Relaxed structures: RhAu8

Films of RhAu8 were cut with (100) or (110) faces. Each has the bulk's composition, and bare surfaces. Indices refer to the conventional cell of the ordered crystal (I4/mmm). On the cubic axes of the simpler crystal in which Rh and Au aren't told apart, (100) is of the type {110} and (110) is of the type {100}. The in-plane lattice was held at the bulk's, and all atoms relaxed.

The (100) surface of RhAu8 (I4/mmm), 8.6 Å film, relaxed in r2SCAN:
18
Lattice="4.1343 0 0 0 8.6232 0 0 0 20.1898" pbc="T T F"
Au 0 0 6.646
Au 0 2.955 6.58
Au 0 5.669 6.58
Au 2.067 1.491 7.796
Au 2.067 7.132 7.796
Rh 2.067 4.312 7.963
Au 0 0 9.424
Au 0 2.883 9.395
Au 0 5.74 9.395
Au 2.067 1.428 10.795
Au 2.067 4.312 10.766
Au 2.067 7.195 10.795
Rh 0 0 12.227
Au 0 2.821 12.393
Au 0 5.803 12.393
Au 2.067 4.312 13.544
Au 2.067 1.357 13.61
Au 2.067 7.266 13.61

The (100) surface of RhAu8 (I4/mmm), 8.6 Å film, relaxed in PBEsol:
18
Lattice="4.0635 0 0 0 8.5737 0 0 0 20.1898" pbc="T T F"
Au 0 2.93 6.603
Au 0 5.643 6.603
Au 0 0 6.651
Au 2.032 1.477 7.839
Au 2.032 7.096 7.839
Rh 2.032 4.287 7.976
Au 0 0 9.413
Au 0 2.869 9.396
Au 0 5.705 9.396
Au 2.032 1.418 10.794
Au 2.032 4.287 10.776
Au 2.032 7.156 10.794
Rh 0 0 12.214
Au 0 2.81 12.351
Au 0 5.764 12.351
Au 2.032 4.287 13.538
Au 2.032 1.356 13.587
Au 2.032 7.217 13.587

The (110) surface of RhAu8 (I4/mmm), 12.1 Å film, relaxed in r2SCAN:
18
Lattice="4.1343 0 0 -2.0671 6.0975 0 0 0 23.0727" pbc="T T F"
Au 0 0 6.48
Au 2.067 1.983 6.491
Au 0 4.115 6.491
Rh 2.067 0 8.469
Au 0 2.004 8.477
Au 2.067 4.093 8.477
Au 0 0 10.48
Au 2.067 2.009 10.498
Au 0 4.088 10.498
Au 2.067 0 12.592
Au 0 2.009 12.574
Au 2.067 4.088 12.574
Rh 0 0 14.604
Au 2.067 2.004 14.596
Au 0 4.093 14.596
Au 2.067 0 16.592
Au 0 1.983 16.581
Au 2.067 4.115 16.581

The (110) surface of RhAu8 (I4/mmm), 12.1 Å film, relaxed in PBEsol:
18
Lattice="4.0635 0 0 -2.0317 6.0625 0 0 0 23.0727" pbc="T T F"
Au 0 0 6.519
Au 2.032 1.986 6.524
Au 0 4.076 6.524
Rh 2.032 0 8.488
Au 0 1.993 8.501
Au 2.032 4.07 8.501
Au 0 0 10.493
Au 2.032 2.001 10.508
Au 0 4.061 10.508
Au 2.032 0 12.58
Au 0 2.001 12.565
Au 2.032 4.061 12.565
Rh 0 0 14.585
Au 2.032 1.993 14.571
Au 0 4.07 14.571
Au 0 1.986 16.548
Au 2.032 4.076 16.548
Au 2.032 0 16.554
